Monoclinic Ag5Ni3 from first principles

Ag5Ni3 was built from Ag5Cu3 (P2/m) by replacing Cu by Ni.

The DFT code relaxed the cell in r2SCAN, with the DFT code's soft PAW datasets, plane waves to 500 eV, Gaussian smearing of 0.1 eV. A copy was also relaxed with the hybrid HSE03 and PBEsol.

Computing times, on virtual CPUs of a shared AMD EPYC server
Method | k-points | One run
r2SCAN | 6×13×6 | 1.9 min on 1 CPU
PBEsol | 6×13×6 | 68 s on 1 CPU
r2SCAN+rVV10 | 6×13×6 | 73 s on 1 CPU
HSE03 | 5×11×5 | 56 s on 6 CPUs
One run is the wall time to compute the 8-atom cell from scratch, at fixed geometry with those k-points, plus any analysis of its bands, orbitals and charges, which differs between methods.

The properties listed below are for a state with no moment on Ni. HSE03 tends to make a metal's bands too wide and its moments too large, so a GGA is often nearer to measurement. HSE03 is the screened hybrid HSE with about the range that was first printed for it, which is shorter than HSE06's. The density of states is a broadened average over interpolated bands, and can be 20% or more from the value at the Fermi level itself.

Formation energy (eV/atom): r2SCAN gives 0.215, PBEsol gives 0.174
Volume per atom (Å³): r2SCAN gives 14.63, HSE03 gives 14.94, PBEsol gives 14.25
Bulk modulus (GPa): r2SCAN gives 132, PBEsol gives 147
Density of states at E_F (states/eV per atom): r2SCAN gives 0.68, HSE03 gives 0.41, PBEsol gives 0.77
Shear modulus (GPa): r2SCAN gives 37, PBEsol gives 42
Debye temperature from elasticity (K): r2SCAN gives 263, PBEsol gives 279

It has no band gap in r2SCAN, and the states at the Fermi level are mainly Ni d. It has none in HSE03 either.

At 0 K, PBEsol finds no imaginary vibration at the zone centre, though the machine-learned potential MACE-MPA-0 finds a vibration that is very soft or unstable. In r2SCAN it is unstable against its elements.

{"space_group": "P2/m (No. 10)", "abc_angstrom": [6.924, 2.764, 6.984], "angles": [90, 118.84, 90], "sites": [["Ni", "1a", 0, 0, 0], ["Ni", "2n", 0.1185, 0.5, 0.3173], ["Ag", "1g", 0.5, 0, 0.5], ["Ag", "2m", 0.2128, 0, 0.6891], ["Ag", "2n", 0.3587, 0.5, 0.0958]]}